Sn2Zn2TeSSe2 (P3m1)

This crystal was modelled from SnZnSSe (P3m1; itself made from InSe by substitution) by making a 1 + 1 superlattice of S and Te (0001) planes (on the ordered crystal's own axes).

r2SCAN+rVV10: meta-GGA DFT (VASP), gave the structure
HSE06: hybrid DFT (VASP), at the r2SCAN+rVV10 geometry
rev-vdW-DF2: plane-wave DFT (VASP), relaxed for itself

Computing times, on virtual CPUs of a shared Intel Xeon server
Method | k-points | One run
r2SCAN+rVV10 (VASP) | 7×7×2 | 4.8 min on 8 CPUs
rev-vdW-DF2 (VASP) | 7×7×2 | 3.4 min on 4 CPUs
r2SCAN (VASP) | 7×7×2 | 12 min on 1 CPU
M06-HF (VASP) | 4×4×1 | 7.6 min on 6 CPUs
HSE06 (VASP) | 8×8×2 | 17 min on 16 CPUs
One run is the wall time to compute the 8-atom cell from scratch, at fixed geometry with those k-points, plus any analysis of its bands, orbitals and charges, which differs between methods. HSE06 (VASP) takes its exact exchange from every second k-point along each axis.

Spin-orbit coupling is left out of the properties listed below, though the crystal holds Te. The formation energy's elemental references include the S8 molecule.

The crystal is trigonal, P3m1 (No. 156), with a = 3.994 Å, c = 15.999 Å. Its sites are Te 1a (0, 0, 0.1451); S 1b (1/3, 2/3, 0.6366); Zn 1c (2/3, 1/3, 0.6154), 1b (1/3, 2/3, 0.0829); Se 1a (0, 0, 0.8249), 1b (1/3, 2/3, 0.3443); Sn 1c (2/3, 1/3, 0.4355), 1b (1/3, 2/3, 0.9153).

Property | Method and value
Band gap (eV) | r2SCAN+rVV10 gives 0.07, HSE06 gives 0.36, rev-vdW-DF2 gives 0.00
Formation energy (eV/atom) | r2SCAN+rVV10 gives −0.428, rev-vdW-DF2 gives −0.375
Volume per atom (Å³) | r2SCAN+rVV10 gives 27.63, rev-vdW-DF2 gives 28.03

The r2SCAN+rVV10 gap is so narrow that the bands may be crossed or inverted.